Relaxed structures: Ti4InN

In Ti4InN, one In atom in 4 was replaced by Cd or Pb. All runs used one cell of 24 atoms, in which the atoms and the lattice relaxed.

Ti4InN (P21/m), relaxed in r2SCAN:
{"group": "P2_1/m", "cell": {"a": 4.403, "b": 5.843, "c": 7.412, "beta": 107.27}, "sites": [["In", "2e", 0.392, 0.25, 0.7839], ["N", "2e", 0.101, 0.25, 0.2018], ["Ti", "2a", 0, 0, 0], ["Ti", "2e", 0.3929, 0.75, 0.786], ["Ti", "4f", 0.2018, 0.0049, 0.4035]]}

Ti4InN (P21/m), relaxed in PBEsol:
{"group": "P2_1/m", "cell": {"a": 4.337, "b": 5.806, "c": 7.372, "beta": 107.1}, "sites": [["In", "2e", 0.3926, 0.25, 0.7853], ["N", "2e", 0.1015, 0.25, 0.2028], ["Ti", "2a", 0, 0, 0], ["Ti", "2e", 0.3939, 0.75, 0.7879], ["Ti", "4f", 0.2018, 0.0048, 0.4036]]}

Ti4InN (P21/m), relaxed in HSE06:
{"group": "P2_1/m", "cell": {"a": 4.419, "b": 5.821, "c": 7.352, "beta": 107.47}, "sites": [["In", "2e", 0.3917, 0.75, 0.7835], ["N", "2e", 0.1008, 0.75, 0.2014], ["Ti", "2a", 0, 0, 0], ["Ti", "2e", 0.392, 0.25, 0.7841], ["Ti", "4f", 0.2012, 0.5052, 0.4023]]}

Ti4InN (P21/m), relaxed in HISS:
{"group": "P2_1/m", "cell": {"a": 4.446, "b": 5.79, "c": 7.304, "beta": 107.7}, "sites": [["In", "2e", 0.3913, 0.75, 0.7827], ["N", "2e", 0.1007, 0.75, 0.201], ["Ti", "2a", 0, 0, 0], ["Ti", "2e", 0.3917, 0.25, 0.7837], ["Ti", "4f", 0.2011, 0.5046, 0.402]]}

Cd substituting for In in Ti4InN (P21/m), 1 in 4, relaxed in r2SCAN:
24
Lattice="4.3861 -0.0001 5.8459 -4.3861 0.0001 5.8459 2.1933 -7.0831 0" pbc="T T T"
N 2.193 -5.652 1.463
Ti 2.201 -4.224 2.899
Ti 0.008 0.001 2.925
Ti -0.003 -2.87 2.95
In -0.001 -5.559 4.384
Cd 4.387 -5.571 4.384
Ti -2.194 -1.531 4.384
Ti 2.194 -1.547 4.384
N 0.005 -1.428 4.384
Ti 6.571 -7.082 5.849
Ti -0.003 -2.87 5.818
Ti 4.389 -2.849 5.817
Ti 0.008 0.001 5.844
Ti -2.2 -4.224 5.87
Ti 2.201 -4.224 5.87
N 2.193 -5.652 7.306
Ti 0 -5.552 7.295
Ti 4.386 -5.552 7.32
In -2.193 -1.522 7.309
In 2.193 -1.522 7.306
Ti 2.186 -4.224 8.745
Ti 2.185 -7.081 8.766
Ti 0.003 -2.848 8.798
N -0.005 -1.416 10.23

Cd substituting for In in Ti4InN (P21/m), 1 in 4, relaxed in PBEsol:
24
Lattice="4.3286 -0.0001 5.8021 -4.3286 0.0001 5.8021 2.1645 -7.0481 0" pbc="T T T"
N 2.164 -5.616 1.451
Ti 2.171 -7.047 2.902
Ti 2.171 -4.202 2.879
Ti -0.002 -2.855 2.927
In -0.001 -5.539 4.352
Cd 4.329 -5.55 4.352
Ti -2.165 -1.504 4.352
Ti 2.165 -1.517 4.352
N 0.005 -1.429 4.352
Ti 2.171 -7.047 5.801
Ti 6.486 -7.047 5.805
Ti -2.171 -4.2 5.825
Ti 2.171 -4.202 5.825
Ti -0.002 -2.855 5.776
Ti 4.331 -2.84 5.773
Ti 0 -5.543 7.244
N 2.164 -5.616 7.252
Ti 4.328 -5.543 7.262
In -2.164 -1.507 7.254
In 2.164 -1.507 7.251
Ti 2.158 -7.047 8.701
Ti 2.158 -4.2 8.68
Ti 0.002 -2.84 8.733
N -0.004 -1.419 10.154

Cd substituting for In in Ti4InN (P21/m), 1 in 4, relaxed in HSE06:
24
Lattice="4.4035 0 5.8265 -4.4035 0 5.8265 2.2018 -7.0207 0" pbc="T T T"
N 2.202 -5.604 1.459
Ti 2.208 -7.02 2.915
Ti 2.209 -4.196 2.888
Ti -0.004 -2.839 2.94
In -0.003 -5.508 4.37
Cd 4.407 -5.525 4.37
Ti 2.203 -1.557 4.37
Ti -2.204 -1.545 4.37
N 0.006 -1.414 4.37
Ti 2.208 -7.02 5.825
Ti -0.004 -2.839 5.8
Ti 4.408 -2.805 5.799
Ti 4.396 -0.001 5.834
Ti -2.208 -4.195 5.854
Ti 2.209 -4.196 5.851
N 2.202 -5.604 7.281
Ti 0 -5.484 7.262
Ti 4.404 -5.484 7.304
In -2.202 -1.508 7.286
In 2.202 -1.508 7.28
Ti 2.196 -4.195 8.712
Ti -0.008 -0.001 8.732
Ti 0.004 -2.805 8.767
N -0.005 -1.397 10.196

Cd substituting for In in Ti4InN (P21/m), 1 in 4, relaxed in HISS:
24
Lattice="4.4195 0.0001 5.8009 -4.4195 -0.0001 5.8009 2.2096 -6.976 0" pbc="T T T"
N 2.21 -5.568 1.453
Ti 2.214 -4.163 2.874
Ti -0.003 -2.824 2.927
Ti 0.007 0.001 2.9
In -0.003 -5.47 4.351
Cd 4.422 -5.486 4.351
Ti -2.212 -1.55 4.351
Ti 2.212 -1.561 4.351
N 0.006 -1.402 4.351
Ti -2.213 -4.164 5.829
Ti 2.214 -4.163 5.827
Ti -0.003 -2.824 5.774
Ti 4.423 -2.792 5.775
Ti 0.007 0.001 5.801
Ti 4.411 -0.001 5.808
N 2.21 -5.568 7.249
Ti 0 -5.437 7.228
In 2.21 -1.502 7.248
Ti 4.42 -5.437 7.275
In -2.21 -1.503 7.254
Ti 2.206 -4.164 8.673
Ti 0.004 -2.792 8.728
Ti -0.008 -0.001 8.694
N -0.006 -1.39 10.152

Pb substituting for In in Ti4InN (P21/m), 1 in 4, relaxed in r2SCAN:
24
Lattice="4.434 -0.0001 5.8408 -4.434 0.0001 5.8408 2.2171 -7.0706 0" pbc="T T T"
N 2.217 -5.646 1.46
Ti 2.206 -4.216 2.881
Ti 0 -2.838 2.947
Ti -0.021 -0.007 2.911
In 0.001 -5.531 4.381
Pb 4.434 -5.547 4.381
Ti -2.214 -1.499 4.381
Ti 2.215 -1.5 4.381
N -0.001 -1.422 4.381
Ti 0 -2.838 5.814
Ti 4.434 -2.843 5.817
Ti -4.413 -0.01 5.85
Ti -2.206 -4.218 5.878
Ti 2.206 -4.216 5.88
Ti -0.021 -0.007 5.85
Ti 0 -5.579 7.297
N 2.217 -5.646 7.302
Ti 4.434 -5.579 7.305
In -2.217 -1.533 7.303
In 2.217 -1.533 7.299
Ti 2.228 -4.218 8.724
Ti 0 -2.843 8.785
Ti 0.021 -0.01 8.752
N 0.002 -1.427 10.221

Pb substituting for In in Ti4InN (P21/m), 1 in 4, relaxed in PBEsol:
24
Lattice="4.3575 -0.0001 5.8089 -4.3575 0.0001 5.8089 2.1789 -7.0499 0" pbc="T T T"
N 2.179 -5.622 1.451
Ti 2.167 -4.201 2.864
Ti 0 -2.832 2.932
Ti -0.02 -0.007 2.896
In 0.001 -5.526 4.357
Pb 4.357 -5.541 4.357
Ti -2.177 -1.488 4.357
Ti 2.177 -1.489 4.357
N -0.002 -1.426 4.357
Ti -2.167 -4.203 5.847
Ti 2.167 -4.201 5.849
Ti 0 -2.832 5.782
Ti 4.358 -2.839 5.785
Ti -4.338 -0.009 5.816
Ti -0.02 -0.007 5.817
Ti 0 -5.568 7.259
N 2.179 -5.622 7.262
Ti 4.357 -5.569 7.263
In -2.179 -1.518 7.263
In 2.179 -1.518 7.259
Ti 2.191 -4.203 8.675
Ti 0 -2.839 8.738
Ti 0.02 -0.009 8.706
N 0.002 -1.433 10.165

Pb substituting for In in Ti4InN (P21/m), 1 in 4, relaxed in HSE06:
24
Lattice="4.4694 -0.0002 5.8042 -4.4694 0.0002 5.8042 2.235 -6.995 0" pbc="T T T"
N 2.234 -5.588 1.451
Ti 2.226 -4.182 2.867
Ti 0 -2.8 2.927
Ti -0.017 -0.006 2.895
In 0.001 -5.468 4.353
Pb 4.468 -5.483 4.353
Ti -2.232 -1.482 4.353
Ti 2.233 -1.466 4.353
N -0.004 -1.407 4.353
Ti -2.226 -4.184 5.838
Ti 2.226 -4.182 5.839
Ti 0 -2.8 5.779
Ti 4.47 -2.802 5.781
Ti -4.453 -0.007 5.812
Ti -0.017 -0.006 5.812
Ti 0 -5.526 7.249
N 2.234 -5.588 7.255
Ti 4.469 -5.526 7.261
In -2.234 -1.522 7.257
In 2.235 -1.522 7.253
Ti 2.244 -4.184 8.673
Ti 0 -2.802 8.73
Ti 0.017 -0.008 8.698
N 0.006 -1.409 10.157

Pb substituting for In in Ti4InN (P21/m), 1 in 4, relaxed in HISS:
24
Lattice="4.4799 0 5.7779 -4.4799 0 5.7779 2.24 -6.9551 0" pbc="T T T"
N 2.24 -5.558 1.447
Ti 2.236 -4.154 2.856
Ti -0.002 -2.793 2.913
Ti -0.015 -0.007 2.884
In 0.001 -5.43 4.333
Pb 4.478 -5.448 4.333
Ti -2.236 -1.476 4.333
Ti 2.237 -1.465 4.333
N -0.005 -1.403 4.333
Ti -2.236 -4.159 5.811
Ti 2.236 -4.154 5.811
Ti -0.002 -2.793 5.754
Ti 4.482 -2.783 5.755
Ti -4.466 -0.006 5.788
Ti -0.015 -0.007 5.783
N 2.24 -5.558 7.22
Ti 0 -5.488 7.21
Ti 4.48 -5.488 7.235
In -2.24 -1.519 7.225
In 2.24 -1.519 7.22
Ti 2.244 -4.16 8.634
Ti 0.002 -2.782 8.689
Ti 0.014 -0.006 8.657
N 0.006 -1.395 10.111
